Relaxed structures: LuSi2TaO8

In LuSi2TaO8, every Lu atom was replaced by Sc, Y or La. Each began in the structure of LuSi2TaO8, and the atoms and the lattice relaxed within its symmetry.

ScSi2TaO8 (I-4), held on the lattice of LuSi2TaO8, relaxed in PBE (VASP):
{"group": "I-4", "cell": {"a": 4.743, "c": 10.602}, "sites": [["O", "8g", 0.1573, 0.2608, 0.0804], ["O", "8g", 0.1729, 0.7652, 0.6791], ["Sc", "2b", 0, 0, 0.5], ["Si", "2a", 0, 0, 0], ["Si", "2d", 0, 0.5, 0.75], ["Ta", "2c", 0, 0.5, 0.25]]}
